Relaxed structures: Ti6RuCu5

Films of Ti6RuCu5 with (010) faces were cut to different thicknesses. Each has the bulk's composition, and bare surfaces. Indices refer to the conventional cell of the ordered crystal (Cmm2). On the tetragonal axes of the simpler crystal in which Cu and Ru aren't told apart, (010) is of the type {110}. The in-plane lattice was held at the bulk's, and all atoms relaxed.

Ti6RuCu5 (Cmm2), relaxed in PBEsol:
{"group": "Cmm2", "cell": {"a": 4.34, "b": 13.059, "c": 5.905}, "sites": [["Cu", "2a", 0, 0, 0.8813], ["Cu", "4e", 0, 0.1632, 0.1089], ["Cu", "4e", 0, 0.3285, 0.8888], ["Ru", "2b", 0, 0.5, 0.1311], ["Ti", "2a", 0, 0, 0.3541], ["Ti", "2b", 0, 0.5, 0.6445], ["Ti", "4e", 0, 0.1676, 0.6445], ["Ti", "4e", 0, 0.3336, 0.3523]]}

Ti6RuCu5 (Cmm2), relaxed in r2SCAN+rVV10:
{"group": "Cmm2", "cell": {"a": 4.358, "b": 13.107, "c": 5.929}, "sites": [["Cu", "2a", 0, 0, 0.8821], ["Cu", "4e", 0, 0.1633, 0.1083], ["Cu", "4e", 0, 0.3283, 0.8895], ["Ru", "2b", 0, 0.5, 0.1295], ["Ti", "2a", 0, 0, 0.3525], ["Ti", "2b", 0, 0.5, 0.6455], ["Ti", "4e", 0, 0.1674, 0.6457], ["Ti", "4e", 0, 0.3336, 0.3516]]}

The (010) surface of Ti6RuCu5 (Cmm2), 6.5 Å film, relaxed in r2SCAN:
12
Lattice="5.9524 0 0 0 4.3707 0 0 0 17.4793" pbc="T T F"
Cu 0.73 0 6.555
Ti 2.027 2.185 6.619
Ti 3.946 0 6.657
Cu 5.3 2.185 6.66
Ti 2.129 0 8.74
Ru 5.103 0 8.74
Cu 0.707 2.185 8.74
Ti 3.768 2.185 8.74
Ti 3.946 0 10.823
Cu 5.3 2.185 10.819
Cu 0.73 0 10.924
Ti 2.027 2.185 10.861

The (010) surface of Ti6RuCu5 (Cmm2), 6.5 Å film, relaxed in PBEsol:
12
Lattice="5.9054 0 0 0 4.3405 0 0 0 17.4793" pbc="T T F"
Cu 0.725 0 6.567
Ti 2.023 2.17 6.62
Ti 3.904 0 6.668
Cu 5.255 2.17 6.67
Ti 2.114 0 8.74
Ru 5.064 0 8.74
Cu 0.707 2.17 8.74
Ti 3.732 2.17 8.74
Ti 3.904 0 10.812
Cu 5.255 2.17 10.81
Cu 0.725 0 10.912
Ti 2.023 2.17 10.86

The (010) surface of Ti6RuCu5 (Cmm2), 6.5 Å film, relaxed in r2SCAN+rVV10:
12
Lattice="5.9289 0 0 0 4.3577 0 0 0 17.4793" pbc="T T F"
Cu 0.728 0 6.559
Ti 2.021 2.179 6.612
Ti 3.928 0 6.654
Cu 5.278 2.179 6.67
Ti 2.118 0 8.74
Ru 5.087 0 8.74
Cu 0.709 2.179 8.74
Ti 3.75 2.179 8.74
Ti 3.928 0 10.825
Cu 5.278 2.179 10.809
Cu 0.728 0 10.92
Ti 2.021 2.179 10.867

The (010) surface of Ti6RuCu5 (Cmm2), 13.1 Å film, relaxed in r2SCAN:
24
Lattice="5.9524 0 0 0 4.3707 0 0 0 24.0087" pbc="T T F"
Cu 0.755 0 6.505
Ti 3.972 0 6.647
Ti 2.026 2.185 6.623
Cu 5.324 2.185 6.645
Ti 2.125 0 8.709
Ru 5.142 0 8.669
Ti 3.809 2.185 8.727
Cu 0.696 2.185 8.771
Cu 0.644 0 10.934
Ti 3.84 0 10.904
Ti 2.091 2.185 10.929
Cu 5.289 2.185 10.889
Ti 2.091 0 13.08
Cu 5.289 0 13.119
Cu 0.644 2.185 13.075
Ti 3.84 2.185 13.105
Cu 0.696 0 15.238
Ti 3.809 0 15.282
Ti 2.125 2.185 15.3
Ru 5.142 2.185 15.34
Ti 2.026 0 17.386
Cu 5.324 0 17.364
Ti 3.972 2.185 17.362
Cu 0.755 2.185 17.504

The (010) surface of Ti6RuCu5 (Cmm2), 13.1 Å film, relaxed in PBEsol:
24
Lattice="5.9054 0 0 0 4.3405 0 0 0 24.0087" pbc="T T F"
Cu 0.749 0 6.536
Ti 2.021 2.17 6.646
Ti 3.925 0 6.675
Cu 5.277 2.17 6.674
Ti 2.111 0 8.727
Ru 5.102 0 8.689
Ti 3.77 2.17 8.745
Cu 0.697 2.17 8.79
Cu 0.643 0 10.94
Ti 3.809 0 10.911
Ti 2.083 2.17 10.939
Cu 5.245 2.17 10.89
Ti 2.083 0 13.07
Cu 5.245 0 13.119
Cu 0.643 2.17 13.069
Ti 3.809 2.17 13.098
Cu 0.697 0 15.219
Ti 3.77 0 15.264
Ti 2.111 2.17 15.281
Ru 5.102 2.17 15.32
Cu 5.277 0 17.335
Ti 3.925 2.17 17.334
Ti 2.021 0 17.363
Cu 0.749 2.17 17.472

The (010) surface of Ti6RuCu5 (Cmm2), 13.1 Å film, relaxed in r2SCAN+rVV10:
24
Lattice="5.9289 0 0 0 4.3577 0 0 0 24.0087" pbc="T T F"
Cu 0.752 0 6.515
Ti 2.02 2.179 6.626
Ti 3.954 0 6.652
Cu 5.301 2.179 6.661
Ti 2.114 0 8.717
Ru 5.128 0 8.68
Ti 3.793 2.179 8.736
Cu 0.696 2.179 8.778
Cu 0.64 0 10.94
Ti 3.824 0 10.909
Ti 2.082 2.179 10.931
Cu 5.268 2.179 10.889
Ti 2.082 0 13.077
Cu 5.268 0 13.12
Cu 0.64 2.179 13.068
Ti 3.824 2.179 13.1
Cu 0.696 0 15.23
Ti 3.793 0 15.273
Ti 2.114 2.179 15.292
Ru 5.128 2.179 15.329
Cu 5.301 0 17.347
Ti 2.02 0 17.383
Ti 3.954 2.179 17.357
Cu 0.752 2.179 17.493

The (010) surface of Ti6RuCu5 (Cmm2), 19.6 Å film, relaxed in r2SCAN:
36
Lattice="5.9524 0 0 0 4.3707 0 0 0 30.5382" pbc="T T F"
Cu 0.765 0 6.486
Ti 3.981 0 6.626
Ti 2.034 2.185 6.606
Cu 5.332 2.185 6.619
Ru 5.154 0 8.647
Ti 2.135 0 8.691
Cu 0.703 2.185 8.747
Ti 3.822 2.185 8.701
Cu 0.65 0 10.924
Ti 3.848 0 10.889
Ti 2.106 2.185 10.898
Cu 5.292 2.185 10.858
Cu 0.644 2.185 13.02
Ti 2.088 0 13.061
Cu 5.295 0 13.114
Ti 3.843 2.185 13.092
Cu 0.684 0 15.269
Ti 3.832 0 15.269
Ti 2.089 2.185 15.269
Ru 5.156 2.185 15.269
Cu 5.295 0 17.424
Ti 3.843 2.185 17.446
Ti 2.088 0 17.478
Cu 0.644 2.185 17.518
Cu 0.65 0 19.615
Ti 3.848 0 19.649
Ti 2.106 2.185 19.64
Cu 5.292 2.185 19.68
Ti 2.135 0 21.847
Cu 0.703 2.185 21.791
Ti 3.822 2.185 21.838
Ru 5.154 0 21.891
Ti 3.981 0 23.912
Ti 2.034 2.185 23.932
Cu 5.332 2.185 23.919
Cu 0.765 0 24.053

The (010) surface of Ti6RuCu5 (Cmm2), 19.6 Å film, relaxed in PBEsol:
36
Lattice="5.9054 0 0 0 4.3405 0 0 0 30.5382" pbc="T T F"
Cu 0.758 0 6.541
Ti 2.028 2.17 6.649
Ti 3.934 0 6.676
Cu 5.285 2.17 6.67
Ti 2.12 0 8.731
Ru 5.112 0 8.691
Ti 3.782 2.17 8.74
Cu 0.704 2.17 8.786
Ti 3.815 0 10.919
Ti 2.095 2.17 10.929
Cu 5.247 2.17 10.88
Cu 0.648 0 10.951
Cu 0.644 2.17 13.035
Ti 2.079 0 13.072
Cu 5.252 0 13.133
Ti 3.811 2.17 13.103
Cu 0.686 0 15.269
Ti 3.793 0 15.269
Ti 2.08 2.17 15.269
Ru 5.113 2.17 15.269
Cu 5.252 0 17.406
Ti 3.811 2.17 17.435
Ti 2.079 0 17.466
Cu 0.644 2.17 17.503
Cu 0.648 0 19.587
Ti 3.815 0 19.619
Ti 2.095 2.17 19.609
Cu 5.247 2.17 19.658
Ti 2.12 0 21.807
Ru 5.112 0 21.847
Cu 0.704 2.17 21.752
Ti 3.782 2.17 21.798
Ti 3.934 0 23.862
Ti 2.028 2.17 23.889
Cu 5.285 2.17 23.868
Cu 0.758 0 23.998

The (010) surface of Ti6RuCu5 (Cmm2), 19.6 Å film, relaxed in r2SCAN+rVV10:
36
Lattice="5.9289 0 0 0 4.3577 0 0 0 30.5382" pbc="T T F"
Cu 0.762 0 6.507
Ti 3.963 0 6.641
Ti 2.028 2.179 6.616
Cu 5.31 2.179 6.645
Ti 2.124 0 8.709
Ru 5.139 0 8.669
Ti 3.805 2.179 8.719
Cu 0.704 2.179 8.761
Cu 0.646 0 10.939
Ti 3.832 0 10.904
Ti 2.095 2.179 10.911
Cu 5.271 2.179 10.866
Cu 0.64 2.179 13.024
Ti 2.079 0 13.069
Cu 5.274 0 13.123
Ti 3.828 2.179 13.095
Cu 0.682 0 15.269
Ti 3.816 0 15.269
Ti 2.081 2.179 15.269
Ru 5.143 2.179 15.269
Cu 5.274 0 17.415
Ti 3.828 2.179 17.443
Ti 2.079 0 17.469
Cu 0.64 2.179 17.514
Cu 0.646 0 19.599
Ti 3.832 0 19.634
Ti 2.095 2.179 19.627
Cu 5.271 2.179 19.672
Ti 2.124 0 21.83
Cu 0.704 2.179 21.777
Ti 3.805 2.179 21.819
Ru 5.139 0 21.869
Ti 3.963 0 23.897
Ti 2.028 2.179 23.922
Cu 5.31 2.179 23.894
Cu 0.762 0 24.031
